Relaxed structures: CHN

Hydrostatic pressure was applied to CHN. The atoms and the lattice relaxed at each pressure.

CHN (I4mm), relaxed in vdW-DF-C09 (SIESTA):
{"group": "I4mm", "cell": {"a": 4.115, "c": 4.188}, "sites": [["C", "2a", 0, 0, 0.9983], ["H", "2a", 0, 0, 0.2706], ["N", "2a", 0, 0, 0.7144]]}

CHN (I4mm), at 1.5 GPa, relaxed in rVV10 (our DFT code):
{"group": "I4mm", "cell": {"a": 3.984, "c": 4.224}, "sites": [["C", "2a", 0, 0, 0.9999], ["H", "2a", 0, 0, 0.2576], ["N", "2a", 0, 0, 0.7259]]}

CHN (I4mm), at 1.5 GPa, relaxed in LDA (VASP):
{"group": "I4mm", "cell": {"a": 3.782, "c": 4.054}, "sites": [["C", "2a", 0, 0, 0.9979], ["H", "2a", 0, 0, 0.2728], ["N", "2a", 0, 0, 0.7126]]}

CHN (I4mm), at 1.5 GPa, relaxed in vdW-DF-C09 (SIESTA):
{"group": "I4mm", "cell": {"a": 3.888, "c": 4.14}, "sites": [["C", "2a", 0, 0, 0.9982], ["H", "2a", 0, 0, 0.274], ["N", "2a", 0, 0, 0.7111]]}

CHN (I4mm), at 3 GPa, relaxed in rVV10 (our DFT code):
{"group": "I4mm", "cell": {"a": 3.857, "c": 4.188}, "sites": [["C", "2a", 0, 0, 0.9999], ["H", "2a", 0, 0, 0.2598], ["N", "2a", 0, 0, 0.7236]]}

CHN (I4mm), at 3 GPa, relaxed in r2SCAN+D3(BJ) (our DFT code):
{"group": "I4mm", "cell": {"a": 3.852, "c": 4.179}, "sites": [["C", "2a", 0, 0, 0.9997], ["H", "2a", 0, 0, 0.2585], ["N", "2a", 0, 0, 0.7251]]}

CHN (I4mm), at 3 GPa, relaxed in LDA (VASP):
{"group": "I4mm", "cell": {"a": 3.679, "c": 4.027}, "sites": [["C", "2a", 0, 0, 0.9979], ["H", "2a", 0, 0, 0.2747], ["N", "2a", 0, 0, 0.7107]]}

CHN (I4mm), at 3 GPa, relaxed in vdW-DF-C09 (SIESTA):
{"group": "I4mm", "cell": {"a": 3.759, "c": 4.1}, "sites": [["C", "2a", 0, 0, 0.9982], ["H", "2a", 0, 0, 0.2769], ["N", "2a", 0, 0, 0.7083]]}

CHN (I4mm), at 4.5 GPa, relaxed in HSE06+D3 (VASP):
{"group": "I4mm", "cell": {"a": 3.825, "c": 4.132}, "sites": [["C", "2a", 0, 0, 0.9997], ["H", "2a", 0, 0, 0.2617], ["N", "2a", 0, 0, 0.7219]]}

CHN (I4mm), at 4.5 GPa, relaxed in rVV10 (our DFT code):
{"group": "I4mm", "cell": {"a": 3.767, "c": 4.159}, "sites": [["C", "2a", 0, 0, 0], ["H", "2a", 0, 0, 0.2616], ["N", "2a", 0, 0, 0.7217]]}

CHN (I4mm), at 4.5 GPa, relaxed in r2SCAN+D3(BJ) (our DFT code):
{"group": "I4mm", "cell": {"a": 3.758, "c": 4.145}, "sites": [["C", "2a", 0, 0, 0.9998], ["H", "2a", 0, 0, 0.2607], ["N", "2a", 0, 0, 0.7229]]}

CHN (I4mm), at 4.5 GPa, relaxed in LDA (VASP):
{"group": "I4mm", "cell": {"a": 3.602, "c": 4.003}, "sites": [["C", "2a", 0, 0, 0.9979], ["H", "2a", 0, 0, 0.2765], ["N", "2a", 0, 0, 0.7089]]}

CHN (I4mm), at 4.5 GPa, relaxed in vdW-DF-C09 (SIESTA):
{"group": "I4mm", "cell": {"a": 3.667, "c": 4.065}, "sites": [["C", "2a", 0, 0, 0.9981], ["H", "2a", 0, 0, 0.2795], ["N", "2a", 0, 0, 0.7057]]}

CHN (I4mm), at 6 GPa, relaxed in HSE06+D3 (VASP):
{"group": "I4mm", "cell": {"a": 3.738, "c": 4.103}, "sites": [["C", "2a", 0, 0, 0.9998], ["H", "2a", 0, 0, 0.2635], ["N", "2a", 0, 0, 0.72]]}

CHN (I4mm), at 6 GPa, relaxed in rVV10 (our DFT code):
{"group": "I4mm", "cell": {"a": 3.698, "c": 4.132}, "sites": [["C", "2a", 0, 0, 0], ["H", "2a", 0, 0, 0.2632], ["N", "2a", 0, 0, 0.72]]}

CHN (I4mm), at 6 GPa, relaxed in r2SCAN+D3(BJ) (our DFT code):
{"group": "I4mm", "cell": {"a": 3.684, "c": 4.115}, "sites": [["C", "2a", 0, 0, 0.9998], ["H", "2a", 0, 0, 0.2625], ["N", "2a", 0, 0, 0.7209]]}

CHN (I4mm), at 6 GPa, relaxed in LDA (VASP):
{"group": "I4mm", "cell": {"a": 3.542, "c": 3.982}, "sites": [["C", "2a", 0, 0, 0.9979], ["H", "2a", 0, 0, 0.278], ["N", "2a", 0, 0, 0.7074]]}

CHN (I4mm), at 6 GPa, relaxed in vdW-DF-C09 (SIESTA):
{"group": "I4mm", "cell": {"a": 3.595, "c": 4.035}, "sites": [["C", "2a", 0, 0, 0.998], ["H", "2a", 0, 0, 0.2818], ["N", "2a", 0, 0, 0.7035]]}
